Relaxed structures: V3PtN

Films of V3PtN with (100) faces were cut to different thicknesses. Each has the bulk's composition, and bare surfaces. Indices refer to the conventional cell of the ordered crystal (C2/m). The in-plane lattice was held at the bulk's, and all atoms relaxed.

V3PtN (C2/m), relaxed in PBEsol:
{"group": "C2/m", "cell": {"a": 10.077, "b": 2.777, "c": 9.542, "beta": 118.94}, "sites": [["N", "4i", 0.2445, 0.5, 0.1298], ["Pt", "4i", 0.1162, 0.5, 0.3949], ["V", "4i", 0.115, 0, 0.1412], ["V", "4i", 0.127, 0, 0.6369], ["V", "4i", 0.129, 0.5, 0.8918]]}

The (100) surface of V3PtN (C2/m), 4.4 Å film, relaxed in r2SCAN:
10
Lattice="9.6187 0 0 0 2.7794 0 0 0 15.3795" pbc="T T F"
V 8.714 0 6.642
V 1.7 1.39 6.644
Pt 6.479 1.39 6.581
V 4.158 0 6.688
N 9.612 1.39 7.633
N 2.466 0 7.747
V 0.76 0 8.736
V 3.365 1.39 8.737
V 7.921 1.39 8.691
Pt 5.6 0 8.798

The (100) surface of V3PtN (C2/m), 4.4 Å film, relaxed in PBEsol:
10
Lattice="9.5425 0 0 0 2.7771 0 0 0 15.3795" pbc="T T F"
Pt 6.436 1.389 6.595
V 4.133 0 6.664
V 8.66 0 6.653
V 1.651 1.389 6.659
N 2.469 0 7.706
N 9.514 1.389 7.673
V 0.79 0 8.72
V 3.323 1.389 8.727
V 7.85 1.389 8.715
Pt 5.547 0 8.784

The (100) surface of V3PtN (C2/m), 8.8 Å film, relaxed in r2SCAN:
20
Lattice="9.6187 0 0 0 2.7794 0 0 0 19.7889" pbc="T T F"
V 8.665 0 6.579
V 1.708 1.39 6.551
Pt 6.4 1.39 6.613
V 4.156 0 6.662
N 9.587 1.39 7.534
N 2.507 0 7.68
V 0.778 0 8.684
V 7.933 1.39 8.72
V 3.204 1.39 8.897
Pt 5.655 0 8.965
Pt 8.883 0 10.824
V 1.716 1.39 10.892
V 4.142 0 11.105
V 6.606 1.39 11.069
N 2.413 0 12.109
N 4.952 1.39 12.255
V 0.764 0 13.127
V 5.874 0 13.21
V 3.212 1.39 13.238
Pt 8.138 1.39 13.176

The (100) surface of V3PtN (C2/m), 8.8 Å film, relaxed in PBEsol:
20
Lattice="9.5425 0 0 0 2.7771 0 0 0 19.7889" pbc="T T F"
V 8.608 0 6.592
V 1.689 1.389 6.593
Pt 6.357 1.389 6.647
V 4.128 0 6.666
N 9.506 1.389 7.564
N 2.497 0 7.691
V 0.779 0 8.685
V 7.884 1.389 8.744
V 3.192 1.389 8.884
Pt 5.608 0 8.959
Pt 8.816 0 10.83
V 1.689 1.389 10.905
V 6.539 1.389 11.045
V 4.102 0 11.103
N 2.384 0 12.098
N 4.918 1.389 12.225
V 0.753 0 13.123
Pt 8.067 1.389 13.142
V 5.816 0 13.197
V 3.192 1.389 13.196

The (100) surface of V3PtN (C2/m), 13.2 Å film, relaxed in r2SCAN:
30
Lattice="9.6187 0 0 0 2.7794 0 0 0 24.1983" pbc="T T F"
V 1.68 1.39 6.541
V 4.149 0 6.635
V 8.664 0 6.575
Pt 6.411 1.39 6.595
N 9.567 1.39 7.547
N 2.493 0 7.658
V 0.771 0 8.684
V 7.93 1.39 8.752
Pt 5.666 0 8.901
V 3.205 1.39 8.861
Pt 8.862 0 10.879
V 1.688 1.39 10.869
V 4.144 0 11.013
V 6.586 1.39 11.051
N 2.418 0 12.04
N 4.962 1.39 12.158
V 0.794 0 13.147
V 3.236 1.39 13.185
V 5.692 0 13.329
Pt 8.137 1.39 13.32
V 4.175 0 15.337
Pt 1.714 1.39 15.298
V 9.069 0 15.446
V 6.609 1.39 15.514
N 4.887 1.39 16.541
N 7.431 0 16.651
Pt 0.969 0 17.603
V 3.231 1.39 17.564
V 8.335 1.39 17.623
V 5.7 0 17.658

The (100) surface of V3PtN (C2/m), 13.2 Å film, relaxed in PBEsol:
30
Lattice="9.5425 0 0 0 2.7771 0 0 0 24.1983" pbc="T T F"
V 8.608 0 6.602
V 1.664 1.389 6.596
Pt 6.369 1.389 6.644
V 4.127 0 6.663
N 9.49 1.389 7.588
N 2.487 0 7.683
V 0.777 0 8.696
V 7.884 1.389 8.785
Pt 5.622 0 8.922
V 3.193 1.389 8.868
Pt 8.796 0 10.897
V 1.674 1.389 10.884
V 4.114 0 11.035
V 6.53 1.389 11.051
N 2.397 0 12.038
N 4.925 1.389 12.161
V 0.792 0 13.147
V 3.208 1.389 13.164
V 5.648 0 13.314
Pt 8.068 1.389 13.301
V 4.128 0 15.331
Pt 1.699 1.389 15.277
V 8.98 0 15.413
V 6.545 1.389 15.502
N 4.835 1.389 16.515
N 7.374 0 16.61
V 3.194 1.389 17.535
Pt 0.953 0 17.554
V 5.658 0 17.602
V 8.256 1.389 17.597

The (100) surface of V3PtN (C2/m), 17.6 Å film, relaxed in r2SCAN:
40
Lattice="9.6187 0 0 0 2.7794 0 0 0 28.6078" pbc="T T F"
V 1.673 1.39 6.528
V 4.141 0 6.62
V 8.653 0 6.56
Pt 6.402 1.39 6.574
N 9.561 1.39 7.529
N 2.486 0 7.644
V 0.763 0 8.666
V 7.918 1.39 8.731
V 3.194 1.39 8.85
Pt 5.655 0 8.88
Pt 8.858 0 10.851
V 1.674 1.39 10.867
V 4.132 0 10.997
V 6.574 1.39 11.024
N 2.405 0 12.035
N 4.951 1.39 12.138
V 0.787 0 13.17
V 3.233 1.39 13.171
V 5.697 0 13.299
Pt 8.15 1.39 13.269
V 4.143 0 15.309
Pt 1.69 1.39 15.339
V 9.053 0 15.438
V 6.607 1.39 15.437
N 4.889 1.39 16.469
N 7.435 0 16.573
V 5.708 0 17.611
V 3.266 1.39 17.583
V 8.166 1.39 17.741
Pt 0.982 0 17.756
Pt 4.185 0 19.727
V 6.646 1.39 19.758
V 9.077 0 19.941
V 1.922 1.39 19.877
N 7.354 0 20.964
N 0.279 1.39 21.078
V 1.187 0 22.048
V 5.699 0 21.987
Pt 3.438 1.39 22.033
V 8.167 1.39 22.08

The (100) surface of V3PtN (C2/m), 17.6 Å film, relaxed in PBEsol:
40
Lattice="9.5425 0 0 0 2.7771 0 0 0 28.6078" pbc="T T F"
V 8.603 0 6.604
V 1.661 1.389 6.6
Pt 6.364 1.389 6.642
V 4.124 0 6.665
N 9.49 1.389 7.588
N 2.484 0 7.685
V 0.775 0 8.697
V 7.88 1.389 8.779
Pt 5.618 0 8.92
V 3.189 1.389 8.871
Pt 8.796 0 10.89
V 1.661 1.389 10.899
V 4.103 0 11.034
V 6.522 1.389 11.045
N 2.387 0 12.048
N 4.917 1.389 12.157
V 0.789 0 13.182
V 3.207 1.389 13.165
V 5.655 0 13.301
Pt 8.084 1.389 13.273
V 4.107 0 15.306
Pt 1.678 1.389 15.335
V 8.973 0 15.426
V 6.555 1.389 15.443
N 4.845 1.389 16.451
N 7.375 0 16.56
V 5.659 0 17.574
V 3.24 1.389 17.563
Pt 0.966 0 17.718
V 8.101 1.389 17.709
Pt 4.144 0 19.688
V 6.573 1.389 19.737
V 1.882 1.389 19.828
V 8.987 0 19.911
N 7.278 0 20.923
N 0.272 1.389 21.02
V 5.638 0 21.943
V 1.159 0 22.004
Pt 3.398 1.389 21.965
V 8.101 1.389 22.008
